Trigonal SrMgPCl from first principles

SrMgPCl was derived from SrCaPCl (P3m1) by replacing Ca by Mg.

How was it computed?
r2SCAN: meta-GGA DFT (VASP), gave the structure
HSE06: hybrid DFT (Quantum ESPRESSO), at the r2SCAN geometry

Computing times, on virtual CPUs of a shared Intel Xeon server
Method | k-points | One run
r2SCAN (VASP) | 7×7×4 | not given
MS2 (GPAW) | 7×7×4 | 72 s on 2 CPUs
mTASK (VASP) | 7×7×4 | not given
TPSSh (VASP) | 4×4×2 | not given
HSE06 (Quantum ESPRESSO) | 4×4×2 | not given
HSE06+BSE (VASP) | 10×10×5 | not given
One run is the wall time to compute the 4-atom cell from scratch, at fixed geometry with those k-points, plus any analysis of its bands, orbitals and charges, which differs between methods. The time of a method with +BSE in its name includes its semilocal bands and screening, but not the run whose gap it borrows.

The formation energy's elemental references include orthorhombic P. For the thermal conductivity, force constants were fitted to randomly displaced supercells, with k-meshes of their own, for the phonons' Boltzmann equation with three-phonon, four-phonon and isotope scattering. The crystal is perfect, ordered and at its 0 K volume, and conduction and scattering by electrons are left out. With r2SCAN or PBEsol, half of about 90 measured crystals came within a fifth and nine in ten within a factor of 2, not counting the softest and most anharmonic, for which no value is given. Where no program gave Born charges under r2SCAN, PBEsol's were used, which in eleven tests changed a value by up to 4%. A random alloy can conduct several times less than an ordered one, and tens of times less if its masses differ widely. A learned potential lacks long-range dipole forces, and is typically 10 to 25% from DFT.

Where are the atoms?
The crystal is trigonal (P3m1). Its primitive cell in extended XYZ format, in Å:
4
Lattice="4.2351 0 0 -2.1176 3.6677 0 0 0 6.8859" pbc="T T T"
P 2.118 1.223 1.77
Cl 0 2.445 5.126
Mg 0 2.445 2.626
Sr 0 0 6.882

What does the calculation predict?
Property | Method and value
Band gap (eV) | r2SCAN gives 2.44, HSE06 gives 2.85
Formation energy (eV/atom) | r2SCAN gives −1.677
Volume per atom (Å³) | r2SCAN gives 26.74
Mean lattice thermal conductivity at 300 K (W/(m K)) | r2SCAN gives 5.58

In r2SCAN the gap is indirect; the valence edge is mainly P p; the conduction edge is mainly Sr d. mTASK in the program VASP disagrees on the band gap, giving 3.59 eV. Excitons were added by the Bethe-Salpeter equation (HSE06+BSE, in VASP), on r2SCAN bands moved rigidly to the gap of HSE06. In tests, such excitons' binding energies lay 10 to 90% above those of published calculations. The ions are held still. In a polar crystal their screening weakens the real binding, at times severalfold if it is well under 1 eV. The equation's k-mesh and limited bands can put its refractive index 5% off, or 10% near the absorption edge. HSE06's gap is often 1 to 3 eV too narrow in a wide-gap crystal, and about 1 eV in a thin film, which puts the excitons too low by as much, and an index up to 15% too high. In HSE06+BSE, the lowest direct exciton's binding energy is 0.37 eV and the mean refractive index at 589 nm is 2.61. The binding energy counts from the smallest direct gap, and that exciton is dark or weak.

What is known of its stability?
At 0 K, r2SCAN finds no imaginary vibration at the zone centre.